Computed properties of NaLiInGaS4 (I-4)

NaLiInGaS4 was built from Li2InGaS4 (I-4) by replacing 50% of the Li by Na in an ordered pattern.

VASP relaxed the cell in PBEsol, with PBE PAW potentials (Li_sv, Na_pv, S, Ga_d, In_d), a 520 eV cutoff, Gaussian smearing of 0.02 eV. A copy was also relaxed with the hybrid HSE06 (VASP), the machine-learned potential SevenNet-0 and r2SCAN (GPAW).

Computing times, on virtual CPUs of a shared Intel Xeon server
Method | k-points | One run
PBEsol (VASP) | 6×6×6 | not given
r2SCAN (GPAW) | 6×6×6 | 2.5 min on 4 CPUs
mTASK (VASP) | 6×6×6 | not given
HSEsol (VASP) | 3×3×3 | not given
HSE06 (VASP) | 3×3×3 | not given
SevenNet-0 | n/a | under 1 s on 1 CPU
One run is the wall time to compute the 8-atom cell from scratch, at fixed geometry with those k-points, plus any analysis of its bands, orbitals and charges, which differs between methods. Semilocal runs correct the energies, forces and stresses of HSEsol (VASP) and HSE06 (VASP) for a coarse k-mesh, and a single run's time leaves them out.

The formation energy's elemental references include the S8 molecule. The HSE06 k-mesh is coarse, which can put its gap about 0.05 eV off.

The crystal is tetragonal, I-4 (No. 82), with a = 5.938 Å, c = 10.486 Å. Its sites are Na 2a (0, 0, 0); Li 2d (1/2, 0, 1/4); S 8g (0.250, 0.281, 0.1399); Ga 2c (0, 1/2, 1/4); In 2b (0, 0, 1/2). Na has 4 S at 2.67 Å; Li has 4 S at 2.51 Å; In has 4 S at 2.46 Å.

At 0 K, PBEsol finds no imaginary vibration at the zone centre.

Property | PBEsol | HSE06 | SevenNet-0 | r2SCAN
Band gap (eV) | 2.51 | 3.64 | n/a | 3.02
Formation energy (eV/atom) | −0.927 | −1.036 | −0.927 | −1.121
Volume per atom (Å³) | 23.11 | 23.54 | 24.07 | 23.53
Mean static permittivity | 7.9 | n/a | n/a | n/a
Bulk modulus (GPa) | 40 | n/a | 35 | 41
Harmonic-mean electron mass (m_e) | 0.301 | 0.318 | n/a | n/a
Harmonic-mean hole mass (m_e) | 0.88 | 0.96 | n/a | n/a
Long-wavelength refractive index | 2.19 | n/a | n/a | n/a

In PBEsol the gap is direct; the valence edge is mainly S p; the conduction edge is mainly S s and S p. mTASK in the program VASP disagrees on the harmonic-mean electron mass, giving 0.712 m_e.